Relaxed structures: Sc5AlN6

Films of Sc5AlN6 with (10-10) faces were cut to different thicknesses. Each has the bulk's composition, and bare surfaces. Indices refer to the conventional cell of the ordered crystal (P31m). On the hexagonal axes of the simpler crystal in which Al and Sc aren't told apart, (10-10) is of the type {11-20}. The in-plane lattice was held at the bulk's, and all atoms relaxed.

The (10-10) surface of Sc5AlN6 (P31m), 5.4 Å film, relaxed in PBEsol (GPAW):
12
Lattice="4.4342 0 0 0 6.2768 0 0 0 16.6257" pbc="T T F"
N 1.951 6.228 6.532
Sc 1.951 4.178 6.56
Sc 4.168 6.225 6.564
N 4.168 4.188 6.662
Sc 1.951 1.086 8.313
N 4.168 1.156 8.313
N 1.951 3.169 8.313
Al 4.169 3.167 8.313
N 4.168 4.188 9.964
Sc 1.951 4.178 10.066
N 1.951 6.228 10.094
Sc 4.168 6.225 10.062
